Relaxed structures: Ta5N6

Biaxial strain was applied to Ta5N6 in the (10-10) plane. Positive strain is tensile. The atoms and the rest of the lattice relaxed, so that the only stress is the imposed one.

Ta5N6 (P63/mcm), relaxed in PBEsol (VASP):
{"group": "P6_3/mcm", "cell": {"a": 5.171, "c": 10.353}, "sites": [["N", "12k", 0, 0.3385, 0.622], ["Ta", "4d", "1/3", "2/3", 0], ["Ta", "6g", 0, 0.3246, 0.25]]}

Ta5N6 (P63/mcm), +1.5% biaxial strain in the (10-10) plane, relaxed in PBEsol (VASP):
{"group": "Cmcm", "cell": {"a": 8.872, "b": 5.249, "c": 10.508}, "sites": [["N", "8f", 0, 0.3407, 0.6227], ["N", "16h", 0.1698, 0.1716, 0.1226], ["Ta", "4c", 0, 0.326, 0.25], ["Ta", "8e", 0.1683, 0.5, 0], ["Ta", "8g", 0.1622, 0.1606, 0.75]]}

Ta5N6 (P63/mcm), +3% biaxial strain in the (10-10) plane, relaxed in PBEsol (VASP):
{"group": "Cmcm", "cell": {"a": 8.796, "b": 5.327, "c": 10.664}, "sites": [["N", "8f", 0, 0.3436, 0.6233], ["N", "16h", 0.1703, 0.1734, 0.1231], ["Ta", "4c", 0, 0.3265, 0.25], ["Ta", "8e", 0.1699, 0.5, 0], ["Ta", "8g", 0.1622, 0.16, 0.75]]}

Ta5N6 (P63/mcm), +4.5% biaxial strain in the (10-10) plane, relaxed in PBEsol (VASP):
{"group": "Cmcm", "cell": {"a": 8.73, "b": 5.404, "c": 10.819}, "sites": [["N", "8f", 0, 0.3467, 0.6238], ["N", "16h", 0.1708, 0.1748, 0.1236], ["Ta", "4c", 0, 0.3259, 0.25], ["Ta", "8e", 0.1714, 0.5, 0], ["Ta", "8g", 0.1621, 0.1607, 0.75]]}

Ta5N6 (P63/mcm), +4.5% biaxial strain in the (10-10) plane, other dimensions held, relaxed in PBEsol (VASP):
{"group": "Cmcm", "cell": {"a": 8.957, "b": 5.404, "c": 10.819}, "sites": [["N", "8f", 0, 0.3494, 0.6241], ["N", "16h", 0.1726, 0.1744, 0.1239], ["Ta", "4c", 0, 0.323, 0.25], ["Ta", "8e", 0.1699, 0.5, 0], ["Ta", "8g", 0.1617, 0.1621, 0.75]]}
